Trigonal SrMgPt2Si2 from first principles

The starting structure is a calculated one from the Alexandria database (agm004751944).

Method
We optimised the atoms and lattice with plane-wave r2SCAN in VASP, keeping the symmetry. We then ran the hybrid HSE06 (VASP), RPA@r2SCAN (VASP) and the hybrid HSE12 (VASP) on the result.

Computing times, on virtual CPUs of a shared Intel Xeon server
Method | k-points | One run
r2SCAN (VASP) | 10×10×5 | not given
r2SCAN (GPAW) | 10×10×5 | 2.6 min on 4 CPUs
TPSS (VASP) | 10×10×5 | not given
OFR2 (VASP) | 10×10×5 | not given
HSE06 (VASP) | 8×8×4 | not given
HSE12 (VASP) | 8×8×4 | not given
RPA@r2SCAN (VASP) | n/a | not given
One run is the wall time to compute the 6-atom cell from scratch, at fixed geometry with those k-points, plus any analysis of its bands, orbitals and charges, which differs between methods. HSE06 (VASP) takes its exact exchange from every second k-point along each axis. HSE12 (VASP) takes its exact exchange from every second k-point along each axis. The RPA's time for a cell covers about twenty starts of its program, on the primitive cell and several k-meshes, which count as one run.

The RPA's numerical error is about 5 meV per atom in a crystal with a clear gap and 15 in one without, or at times three times that, so it doesn't resolve smaller differences. HSE06 tends to make a metal's bands too wide and its moments too large, so a GGA is often nearer to measurement. HSE12 tends to make a metal's bands too wide and its moments too large, so a GGA is often nearer to measurement. HSE12 is a refit of the screened hybrid HSE06, with more exact exchange. The density of states is a broadened average over interpolated bands, and can be 20% or more from the value at the Fermi level itself.

Structure
data_SrMgPt2Si2
_symmetry_space_group_name_H-M 'P-3m1'
_symmetry_Int_Tables_number 164
_cell_length_a 4.237
_cell_length_b 4.237
_cell_length_c 7.421
_cell_angle_alpha 90
_cell_angle_beta 90
_cell_angle_gamma 120
loop_
_atom_site_label
_atom_site_fract_x
_atom_site_fract_y
_atom_site_fract_z
Mg1 0 0 0.5
Si1 0.6667 0.3333 0.311
Sr1 0 0 0
Pt1 0.3333 0.6667 0.3198

Properties
Property | Method and value
Formation energy (eV/atom) | r2SCAN gives −0.911, RPA@r2SCAN gives −0.796
Volume per atom (Å³) | r2SCAN gives 19.22
Density of states at E_F (states/eV per atom) | r2SCAN gives 0.35, HSE06 gives 0.28, HSE12 gives 0.25

It has no band gap in r2SCAN, and the states at the Fermi level are mainly Pt d, Pt p and Si p. It has none in HSE06 or HSE12 either. The machine-learned potential SevenNet-l3i5 has no result, as it relaxes the parent to another structure.